Relaxed structures: MgAg

In MgAg, every Ag atom was replaced by Li or La. Each began in the structure of MgAg, and the atoms and the lattice relaxed within its symmetry.

MgLi (Pm-3m), relaxed in optB88-vdW (SIESTA):
{"group": "Pm-3m", "cell": {"a": 3.431}, "sites": [["Li", "1a", 0, 0, 0], ["Mg", "1b", 0.5, 0.5, 0.5]]}

MgLi (Pm-3m), held on the lattice of MgAg, relaxed in PBE (VASP):
{"group": "Pm-3m", "cell": {"a": 3.334}, "sites": [["Li", "1a", 0, 0, 0], ["Mg", "1b", 0.5, 0.5, 0.5]]}

MgLi (Pm-3m), held on the lattice of MgAg, relaxed in optB88-vdW (SIESTA):
{"group": "Pm-3m", "cell": {"a": 3.322}, "sites": [["Li", "1a", 0, 0, 0], ["Mg", "1b", 0.5, 0.5, 0.5]]}
